Relaxed structures: MgScPtSi

A uniaxial stress strained MgScPtSi along [1-100]. Positive strain is tensile. The atoms and the rest of the lattice relaxed, so that the only stress is the imposed one.

MgScPtSi (P63mc), -1.5% uniaxial strain along [1-100], relaxed in PBEsol (VASP):
{"group": "Cmc2_1", "cell": {"a": 4.333, "b": 7.346, "c": 8.65}, "sites": [["Mg", "4a", 0, 0.3318, 0.4147], ["Pt", "4a", 0, 0.3357, 0.7496], ["Sc", "4a", 0, 0.3311, 0.088], ["Si", "4a", 0, 0.0014, 0.7476]]}

MgScPtSi (P63mc), -3% uniaxial strain along [1-100], relaxed in PBEsol (VASP):
{"group": "Cmc2_1", "cell": {"a": 4.359, "b": 7.234, "c": 8.684}, "sites": [["Mg", "4a", 0, 0.3302, 0.4142], ["Pt", "4a", 0, 0.3384, 0.7485], ["Sc", "4a", 0, 0.3286, 0.0877], ["Si", "4a", 0, 0.0029, 0.7496]]}

MgScPtSi (P63mc), -4.5% uniaxial strain along [1-100], relaxed in PBEsol (VASP):
{"group": "Cmc2_1", "cell": {"a": 4.355, "b": 7.122, "c": 8.823}, "sites": [["Mg", "4a", 0, 0.3323, 0.4111], ["Pt", "4a", 0, 0.3418, 0.7346], ["Sc", "4a", 0, 0.3228, 0.0858], ["Si", "4a", 0, 0.0049, 0.7685]]}

MgScPtSi (P63mc), -4.5% uniaxial strain along [1-100], other dimensions held, relaxed in PBEsol (VASP):
{"group": "Cmc2_1", "cell": {"a": 4.306, "b": 7.122, "c": 8.622}, "sites": [["Mg", "4a", 0, 0.3323, 0.4119], ["Pt", "4a", 0, 0.3399, 0.7358], ["Sc", "4a", 0, 0.3252, 0.0837], ["Si", "4a", 0, 0.0037, 0.7686]]}
